Relaxed structures: CoSBr

Sheets with different numbers of (001) layers were taken from layered CoSBr, stacked as in the bulk. Indices refer to the conventional cell of the ordered crystal (Pmmn). Each sheet stands free in vacuum, and its atoms and in-plane lattice relaxed.

CoSBr (Pmmn), relaxed in rVV10:
{"group": "Pmmn", "origin": 2, "cell": {"a": 3.439, "b": 4.464, "c": 7.825}, "sites": [["Br", "2a", 0.25, 0.25, 0.3485], ["Co", "2b", 0.25, 0.75, 0.8734], ["S", "2a", 0.25, 0.25, 0.9397]]}

A sheet of CoSBr (Pmmn), 1 layer, relaxed in rVV10:
6
Lattice="4.4533 0 0 0 3.4251 0 0 0 18.4644" pbc="T T F"
Br 2.227 1.713 6.486
Co 2.227 0 8.236
S 0 0 8.765
S 2.227 1.713 9.699
Co 0 1.713 10.228
Br 0 0 11.978

A sheet of CoSBr (Pmmn), 2 layers, relaxed in rVV10:
12
Lattice="4.4581 0 0 0 3.4315 0 0 0 26.2932" pbc="T T F"
Br 2.229 1.716 6.477
Co 2.229 0 8.225
S 0 0 8.749
S 2.229 1.716 9.687
Co 0 1.716 10.212
Br 0 0 11.952
Br 2.229 1.716 14.341
Co 2.229 0 16.081
S 0 0 16.606
S 2.229 1.716 17.544
Co 0 1.716 18.069
Br 0 0 19.816
